Crystal record: B6PBi3Sb2 (P3m1)

This crystal was modelled from B6PAs3Sb2 (P3m1; itself made from BAs by substitution) by replacing As by Bi.

Method
We optimised the atoms and lattice with plane-wave r2SCAN in VASP, keeping the symmetry. We then ran the hybrid HSE06 (VASP) on the result. For comparison we relaxed it with PBEsol (VASP).

Computing times, on virtual CPUs of a shared Intel Xeon server
Method | k-points | One run
r2SCAN (VASP) | 8×8×2 | not given
r2SCAN (GPAW) | 8×8×2 | 3.9 min on 4 CPUs
PBEsol (VASP) | 8×8×2 | not given
HSE06 (VASP) | 5×5×1 | not given
One run is the wall time to compute the 12-atom cell from scratch, at fixed geometry with those k-points, plus any analysis of its bands, orbitals and charges, which differs between methods.

Spin-orbit coupling is left out of the properties listed below, though the crystal holds Bi and Sb. The formation energy's elemental references include orthorhombic P.

Properties
Property | Method and value
Band gap (eV) | r2SCAN gives 0.00, HSE06 gives 0.46, PBEsol gives 0.00
Formation energy (eV/atom) | r2SCAN gives 0.533, PBEsol gives 0.563
Volume per atom (Å³) | r2SCAN gives 18.27, PBEsol gives 17.98
Bulk modulus (GPa) | r2SCAN gives 96, PBEsol gives 98

It has no band gap in r2SCAN. GAM in the program VASP disagrees on the formation energy, giving 0.751 eV/atom.

Stability
At 0 K, PBEsol finds no imaginary vibration at the zone centre. In r2SCAN it is unstable against its elements.

Structure
data_B6PBi3Sb2
_symmetry_space_group_name_H-M 'P3m1'
_symmetry_Int_Tables_number 156
_cell_length_a 3.725
_cell_length_b 3.725
_cell_length_c 18.246
_cell_angle_alpha 90
_cell_angle_beta 90
_cell_angle_gamma 120
loop_
_atom_site_label
_atom_site_fract_x
_atom_site_fract_y
_atom_site_fract_z
B1 0 0 0.1245
B2 0.3333 0.6667 0.3015
B3 0.6667 0.3333 0.4671
B4 0 0 0.6337
B5 0.3333 0.6667 0.7721
B6 0.6667 0.3333 0.9486
P1 0.3333 0.6667 0.6666
Bi1 0 0 0.9949
Bi2 0.3333 0.6667 0.1706
Bi3 0.6667 0.3333 0.8196
Sb1 0.6667 0.3333 0.3422
Sb2 0 0 0.5085